ZrNbN2 (P63mc)

The starting structure is that of NbN (P6_3/mmc), with 1/2 of the Nb replaced by Zr in one ordered arrangement.

Method
r2SCAN: meta-GGA DFT (our DFT code), gave the structure
PBEsol: plane-wave DFT (our DFT code), relaxed for itself
PET-OMAD-S: machine-learned potential, relaxed for itself
HSE06: hybrid DFT (our DFT code), relaxed for itself

Computing times, on virtual CPUs of a shared AMD EPYC server
Method | k-points | One run
r2SCAN (our DFT code) | 13×13×3 | 37 s on 1 CPU
r2SCAN (VASP) | 13×13×3 | not given
PBEsol (our DFT code) | 13×13×3 | 21 s on 1 CPU
r2SCAN+SOC (our DFT code) | 13×13×3 | 54 s on 1 CPU
HSE06 (our DFT code) | 12×12×3 | 56 s on 4 CPUs
PET-OMAD-S | n/a | under 1 s on 1 CPU
One run is the wall time to compute the 8-atom cell from scratch, at fixed geometry with those k-points, plus any analysis of its bands, orbitals and charges, which differs between methods.

HSE06 tends to make a metal's bands too wide and its moments too large, so a GGA is often nearer to measurement. The density of states is a broadened average over interpolated bands, and can be 20% or more from the value at the Fermi level itself.

Structure
The crystal is hexagonal (P63mc). Its primitive cell in POSCAR format:
ZrNbN2
1.0
3.1642 0 0
-1.5821 2.7403 0
0 0 10.6677
N Zr Nb
4 2 2
Direct
0 0 0.0029
0 0 0.5029
0.6667 0.3333 0.2471
0.3333 0.6667 0.7471
0.6667 0.3333 0.884
0.3333 0.6667 0.384
0.3333 0.6667 0.1161
0.6667 0.3333 0.6161

Stability
At 0 K, PBEsol finds no imaginary vibration at the zone centre, though PET-OMAD-S finds it unstable, with imaginary vibration in a supercell of 32 atoms (down to 106i cm⁻¹).

Properties
Method | Formation energy (eV/atom) | Bulk modulus (GPa) | Density of states within 0.4 eV of E_F (states/eV per atom) | Shear modulus (GPa)
r2SCAN | −1.453 | n/a | 0.36 | n/a
PBEsol | −1.472 | 289 | 0.37 | 158
PET-OMAD-S | −1.489 | 273 | n/a | 134
HSE06 | −1.366 | 295 | 0.30 | 156

Experiment
A sample of this composition has been made, with a cell that fits Fm-3m (Duwez et al., 1950).